Monoclinic In3Ga3P2Sb2As2 from first principles

This crystal was built from In3Ga3P2Sb4 (C222; itself made from InGaSb2 by substitution) by replacing 50% of the Sb by As in an ordered pattern.

The geometry is from r2SCAN (VASP, 450 eV cutoff) under symmetry constraints. Single-point runs followed with G0W0@r2SCAN (VASP). Values from PBEsol (VASP) follow a separate relaxation.

Computing times, on virtual CPUs of a shared Intel Xeon server
Method | k-points | One run
r2SCAN (VASP) | 5×5×5 | 3.4 min on 12 CPUs
PBEsol (VASP) | 5×5×5 | 2.8 min on 8 CPUs
HSE06 (VASP) | 3×3×3 | 18 min on 16 CPUs
G0W0@r2SCAN (VASP) | 3×3×3 | 78 min on 16 CPUs
evGW0@r2SCAN (VASP) | 2×2×2 | 25 min on 16 CPUs
One run is the wall time to compute the 12-atom cell from scratch, at fixed geometry with those k-points, plus any analysis of its bands, orbitals and charges, which differs between methods.

The G0W0@r2SCAN gap is rough, as its basis and k-mesh aren't fully converged. Spin-orbit coupling is left out of the properties listed below, though the crystal holds Sb. The formation energy's elemental references include orthorhombic P.

Band gap (eV): r2SCAN gives 0.34, G0W0@r2SCAN gives 0.73, PBEsol gives 0.00
Formation energy (eV/atom): r2SCAN gives −0.310, PBEsol gives −0.167
Volume per atom (Å³): r2SCAN gives 26.58, PBEsol gives 26.31
Harmonic-mean electron mass (m_e): r2SCAN gives 0.033

The self-consistent evGW0@r2SCAN in the program VASP gives a band gap of 0.72 eV.

At 0 K, the machine-learned potential MACE-MPA-0+D3(BJ) finds no imaginary vibration in a supercell of 24 atoms. Its r2SCAN energy of mixing from In3Ga3P2Sb4 and In3Ga3P2As4 in the C222 structure is +8 meV/atom.

data_In3Ga3P2Sb2As2
_symmetry_space_group_name_H-M 'C2'
_symmetry_Int_Tables_number 5
_cell_length_a 17.839
_cell_length_b 5.957
_cell_length_c 6.004
_cell_angle_alpha 90
_cell_angle_beta 90.06
_cell_angle_gamma 90
loop_
_atom_site_label
_atom_site_fract_x
_atom_site_fract_y
_atom_site_fract_z
P1 0.2523 0.7463 0.2302
Ga1 0.1749 0.4919 0.0122
Ga2 0 0.0234 0
In1 0 0.4801 0.5
In2 0.1735 0.0058 0.4814
As1 0.0869 0.2533 0.2294
Sb1 0.4127 0.251 0.2317